Relaxed structures: RbO2F2

Films of RbO2F2 with (010) faces were cut to different thicknesses. Each has the bulk's composition, and bare surfaces. Indices refer to the conventional cell of the ordered crystal (C2/m). The in-plane lattice was held at the bulk's, and all atoms relaxed.

The (010) surface of RbO2F2 (C2/m), 4.4 Å film, relaxed in PBEsol:
10
Lattice="6.9406 -0.0005 0 -0.0048 6.6902 0 0 0 15.2" pbc="T T F"
O 3.554 0.581 6.646
Rb -0.002 3.345 6.57
O 3.382 6.108 6.646
F 5.431 1.184 6.776
F 1.504 5.506 6.776
F 1.507 2.161 8.424
F 5.429 4.529 8.424
Rb 0 0 8.63
O 3.384 2.763 8.554
O 3.552 3.927 8.554

The (010) surface of RbO2F2 (C2/m), 6.6 Å film, relaxed in PBEsol:
15
Lattice="6.9406 -0.0005 0 -0.0048 6.6902 0 0 0 17.4" pbc="T T F"
Rb -0.002 3.345 6.65
F 5.259 1.316 6.989
F 1.676 5.374 6.989
O 3.51 0.586 7.587
O 3.425 6.104 7.587
Rb 0 0 8.7
F 1.375 2.297 8.7
O 3.328 2.781 8.7
O 3.608 3.909 8.7
F 5.561 4.392 8.7
O 3.51 0.586 9.813
O 3.425 6.104 9.813
F 5.259 1.316 10.411
F 1.676 5.374 10.411
Rb -0.002 3.345 10.75
